Relaxed structures: InHS

One point defect at a time was put into InHS: H vacancy; In vacancy; Li interstitial. The perfect cell has 24 atoms. Its lattice was held, and the atoms relaxed.

InHS (P-1), relaxed in rVV10:
{"group": "P-1", "cell": {"a": 3.939, "b": 3.941, "c": 10.067, "alpha": 88.86, "beta": 89.83, "gamma": 60.05}, "sites": [["H", "2i", 0.0599, 0.8913, 0.0059], ["In", "2i", 0.0031, 0.9918, 0.6408], ["S", "2i", 0.3273, 0.3494, 0.2413]]}

A neutral H vacancy in InHS (P-1), 24-atom cell, spin-polarized, relaxed in rVV10:
23
Lattice="3.9389 -6.8216 -0.0015 -7.8826 -0.0071 0.0272 3.7057 -0.0964 -10.077" pbc="T T T"
H 5.385 -3.754 -10.027
H 1.395 -3.704 -10.003
H 3.366 -0.269 -10.02
S -0.141 -4.613 -7.622
S 3.798 -4.617 -7.646
S -2.103 -1.2 -7.634
S 1.825 -1.199 -7.639
In 3.801 -6.882 -6.44
In -2.113 -3.475 -6.439
In 1.835 -3.475 -6.446
In -4.076 -0.069 -6.441
In -2.098 -3.469 -3.601
In 1.85 -3.469 -3.607
In -4.062 -0.059 -3.604
In -0.125 -0.051 -3.602
S -2.086 -5.743 -2.405
S 1.841 -5.742 -2.409
S -4.061 -2.326 -2.401
S -0.122 -2.331 -2.425
H -3.607 -6.693 -0.023
H -5.656 -3.159 -0.017
H -1.67 -3.233 -0.044
H -3.979 -0.033 0.013

A neutral In vacancy in InHS (P-1), 24-atom cell, relaxed in rVV10:
23
Lattice="3.9389 -6.8216 -0.0015 -7.8826 -0.0071 0.0272 3.7057 -0.0964 -10.077" pbc="T T T"
H -2.017 -3.788 -9.952
H 1.552 -3.176 -9.998
H -0.205 -6.586 -9.924
H 1.055 -3.704 -9.805
H -0.905 -0.576 -9.677
S 3.827 -4.614 -7.568
S -0.115 -4.94 -7.012
S -2.36 -1.047 -7.005
S 2.136 -1.042 -7.022
In 3.828 -6.881 -6.381
In -2.085 -3.484 -6.352
In 1.86 -3.483 -6.373
In -4.052 -0.068 -4.959
In -2.079 -3.471 -3.565
In 1.858 -3.467 -3.569
In -0.109 -0.069 -3.559
S -1.803 -5.909 -2.914
S 1.583 -5.908 -2.921
S -4.05 -2.016 -2.905
S -0.109 -2.336 -2.374
H -3.291 -6.311 -0.23
H -5.276 -3.122 -0.075
H -4.034 -0.335 -0.063

A neutral Li interstitial in InHS (P-1), 24-atom cell, relaxed in rVV10:
25
Lattice="3.9389 -6.8216 -0.0015 -7.8826 -0.0071 0.0272 3.7057 -0.0964 -10.077" pbc="T T T"
H 3.334 -6.86 -9.855
H 1.816 -4.041 -9.896
H 3.392 -0.224 -9.869
H 5.196 -3.523 -9.722
Li -0.703 -2.592 -9.582
S -0.175 -4.301 -7.681
S -2.077 -1.236 -7.618
S 1.8 -1.18 -7.628
S 3.793 -4.586 -7.47
In -0.142 -6.717 -6.503
In -0.14 -0.079 -6.36
In 1.828 -3.387 -6.336
In -2.138 -3.419 -6.243
In -4.063 -0.296 -3.568
In 1.826 -3.533 -3.488
In -0.143 -0.111 -3.524
In -2.106 -3.551 -3.394
S 1.813 -5.82 -2.361
S -2.078 -5.862 -2.345
S -0.125 -2.365 -2.294
S -4.094 -2.553 -2.076
H 1.892 -3.81 -0.159
H -3.615 -0.026 -0.054
H -3.662 -6.577 -0.023
H -1.491 -3.333 -0.001
